Magnetic moments of LaMn2NbO6 (Pc)

The starting structure is that of Ca2LaTaO6 (Pc), with Ca replaced by Mn, and Ta replaced by Nb.

VASP relaxed the atoms and the lattice in PBE+U, with PBE PAW potentials (O, Mn_pv, Nb_pv, La), a 520 eV cutoff, Gaussian smearing of 0.05 eV, U = 3.9 eV on Mn d and 5×4×3 k-points along the computed cell's own vectors. r2SCAN was run once at that geometry, with no U, from the same starting spins. The spins are collinear and spin–orbit coupling is left out, so no moment has an orbital part. An atom's moment is the part within a sphere round it, so the atoms' moments needn't add up to the cell's. In a test, such moments on V to Ni lay typically 0.2 to 0.4 μB from measured ordered moments. In a test, a search of spin orders like the one below ended with antiparallel spins for three in four known antiferromagnets, and with parallel ones for seven in eight ferromagnets.

Computing times, on virtual CPUs of a shared Intel Xeon server
Method | k-points | Work | Runs | Total CPU time
PBE+U (VASP) | 5×4×3 | 1 cell of 20 atoms, relaxed | 7 | 3.4 h
r2SCAN (VASP) | 5×4×3 | 1 cell of 20 atoms, fixed geometry | 1 | 51 min
A total includes any relaxation, mostly from another method's geometry, and further runs for band edges, spin states, other properties or references, whose cells and meshes can differ.

The PBE+U formation energy is against the pure elements, each relaxed by the same method but with no U on Mn. It includes the fitted corrections of Wang et al. (2021) that the Materials Project uses: −0.687 eV for each O and −1.668 eV for each Mn. In a test on known compounds, such values lay typically 0.05 eV per atom from measured enthalpies, and over 0.18 in one case of ten. It doesn't show whether the crystal is stable against other compounds.

The crystal is monoclinic (Pc). Its 20-atom cell in POSCAR format:
LaMn2NbO6
1.0
5.5329 0 0.0018
0 5.7519 0
-5.5039 0 8.0665
O Mn Nb La
12 4 2 2
Direct
0.727 0.0239 0.9251
0.727 0.9761 0.4251
0.2331 0.4461 0.0679
0.2331 0.5539 0.5679
0.137 0.1843 0.7353
0.137 0.8157 0.2353
0.8929 0.2952 0.262
0.8929 0.7048 0.762
0.3448 0.0702 0.5422
0.3448 0.9298 0.0422
0.6441 0.4404 0.4425
0.6441 0.5596 0.9425
0.2781 0.788 0.7681
0.2781 0.212 0.2681
0.5039 0.7565 0.5048
0.5039 0.2435 0.0048
0.0013 0.2419 0.501
0.0013 0.7581 0.001
0.7377 0.6942 0.2511
0.7377 0.3058 0.7511

Spin moments in μB, in the same order of atoms:
PBE+U: 0.00 0.00 −0.01 −0.01 −0.01 −0.01 0.00 0.00 0.01 0.01 0.00 0.00 4.63 4.63 −4.58 −4.58 −0.06 −0.06 0.00 0.00
r2SCAN: 0.00 0.00 −0.01 −0.01 −0.01 −0.01 0.00 0.00 0.01 0.01 0.00 0.00 4.55 4.55 −4.48 −4.48 −0.09 −0.09 0.00 0.00

Net spin moment of the 20-atom cell: PBE+U gives 0.00 μB, r2SCAN gives 0.00 μB
Formation energy: PBE+U gives −2.862 eV/atom
Volume: PBE+U gives 12.84 Å³ per atom

In PBE+U the state given has antiparallel spins that cancel, and a gap at the computed k-points. Its spins started with sizes of 5 μB on Mn. The crystal was first relaxed from a start with parallel spins, and two other patterns of signs were then tried at that geometry. The lower lay 15 meV per atom of Mn below the first state, so it was relaxed in its turn and is the one given. The first had parallel spins, with a net moment of 20.00 μB for this cell. An order that wasn't tried may lie lower. The relaxation kept the symmetry of the atoms and their starting spins. Any distortions of under 0.02 Å were then averaged out.